TiAlW4 (Cmmm)

TiAlW4 was built from TiW2 (Fmmm; itself made from W by substitution) by making a 1 + 1 superlattice of Ti and Al (001) planes ({110} on the underlying cubic axes).

Method
PBEsol: plane-wave DFT (Quantum ESPRESSO), gave the structure
PET-OMat-S: machine-learned potential, relaxed for itself

Computing times, on virtual CPUs of a shared server
Method | k-points | One run
PBEsol (Quantum ESPRESSO) | 16×16×3 | 5 min on 8 CPUs
r2SCAN+rVV10 (VASP) | 16×16×3 | not given
PET-OMat-S | n/a | under 1 s on 1 CPU
One run is the wall time to compute the 6-atom cell from scratch, at fixed geometry with those k-points, plus any analysis of its bands, orbitals and charges, which differs between methods.

The density of states is a broadened average over interpolated bands, and can be 20% or more from the value at the Fermi level itself.

Properties
Property | Method and value
Formation energy (eV/atom) | PBEsol gives −0.010, PET-OMat-S gives −0.017
Volume per atom (Å³) | PBEsol gives 15.50, PET-OMat-S gives 16.00
Bulk modulus (GPa) | PET-OMat-S gives 216
Density of states within 0.4 eV of E_F (states/eV per atom) | PBEsol gives 0.67

It has no band gap in PBEsol, and the states at the Fermi level are mainly W d and Ti d.

Stability
At 0 K, PET-OMat-S finds it unstable, with imaginary vibration at the zone centre (down to 59i cm⁻¹).

Structure
{"space_group": "Cmmm (No. 65)", "abc_angstrom": [3.153, 4.487, 13.149], "angles": [90, 90, 90], "sites": [["Al", "2a", 0, 0, 0], ["Ti", "2c", 0, 0.5, 0.5], ["W", "4k", 0, 0, 0.3304], ["W", "4l", 0, 0.5, 0.1642]]}